Relaxed structures: HfNiSi

One point defect at a time was put into strained HfNiSi: Si vacancy; Ni vacancy; Ni interstitial. The perfect cell has 24 atoms. Its lattice was held, and the atoms relaxed.

HfNiSi (I-4m2), under -0.75% of biaxial strain in the (001) plane (on the ordered crystal's own axes), relaxed in PBE (Quantum ESPRESSO):
{"group": "I-4m2", "cell": {"a": 4.059, "c": 5.852}, "sites": [["Hf", "2d", 0, 0.5, 0.75], ["Ni", "2a", 0, 0, 0], ["Si", "2c", 0, 0.5, 0.25]]}

A neutral Si vacancy in HfNiSi (I-4m2), under -0.75% of biaxial strain in the (001) plane (on the ordered crystal's own axes), 24-atom cell, relaxed in PBE (Quantum ESPRESSO):
{"group": "I-4m2", "cell": {"a": 8.117, "c": 11.704}, "sites": [["Hf", "2c", 0, 0.5, 0.25], ["Hf", "2d", 0, 0.5, 0.75], ["Hf", "4e", 0, 0, 0.2509], ["Hf", "8g", 0.2478, 0.2478, 0], ["Ni", "8i", 0, 0.2497, 0.3764], ["Ni", "8i", 0, 0.2579, 0.87], ["Si", "2b", 0, 0, 0.5], ["Si", "4f", 0, 0.5, 0.0017], ["Si", "8h", 0.2478, 0.2522, 0.25]]}

A neutral Ni vacancy in HfNiSi (I-4m2), under -0.75% of biaxial strain in the (001) plane (on the ordered crystal's own axes), 24-atom cell, relaxed in PBE (Quantum ESPRESSO):
{"group": "I-4m2", "cell": {"a": 8.117, "c": 11.704}, "sites": [["Hf", "8i", 0, 0.2273, 0.887], ["Hf", "8i", 0, 0.2455, 0.3767], ["Ni", "2b", 0, 0, 0.5], ["Ni", "4f", 0, 0.5, 0.5022], ["Ni", "8h", 0.2466, 0.2534, 0.75], ["Si", "8i", 0, 0.2571, 0.628], ["Si", "8i", 0, 0.2591, 0.13]]}

A neutral Ni interstitial in HfNiSi (I-4m2), under -0.75% of biaxial strain in the (001) plane (on the ordered crystal's own axes), 24-atom cell, relaxed in PBE (Quantum ESPRESSO):
{"group": "I-4m2", "cell": {"a": 8.117, "c": 11.704}, "sites": [["Hf", "8i", 0, 0.2528, 0.6256], ["Hf", "8i", 0, 0.2576, 0.1307], ["Ni", "2a", 0, 0, 0], ["Ni", "2c", 0, 0.5, 0.25], ["Ni", "2d", 0, 0.5, 0.75], ["Ni", "4e", 0, 0, 0.2524], ["Ni", "8g", 0.2487, 0.2487, 0], ["Si", "8i", 0, 0.2467, 0.3777], ["Si", "8i", 0, 0.2485, 0.8745]]}
